Relaxed structures: AlBN2

In AlBN2, every B atom was replaced by P, Ga or In. Each began in the structure of AlBN2, and the atoms and the lattice relaxed within its symmetry.

AlGaN2 (P-6m2), unstable to distortion according to a learned potential, relaxed in PBE+D3(BJ) (VASP):
{"group": "P-6m2", "cell": {"a": 3.16, "c": 6.987}, "sites": [["Al", "1a", 0, 0, 0], ["Ga", "1b", 0, 0, 0.5], ["N", "1d", "1/3", "2/3", 0.5], ["N", "1e", "2/3", "1/3", 0]]}

AlInN2 (P-6m2), unstable to distortion according to a learned potential, relaxed in PBE+D3(BJ) (VASP):
{"group": "P-6m2", "cell": {"a": 3.382, "c": 7.02}, "sites": [["Al", "1a", 0, 0, 0], ["In", "1b", 0, 0, 0.5], ["N", "1d", "1/3", "2/3", 0.5], ["N", "1e", "2/3", "1/3", 0]]}
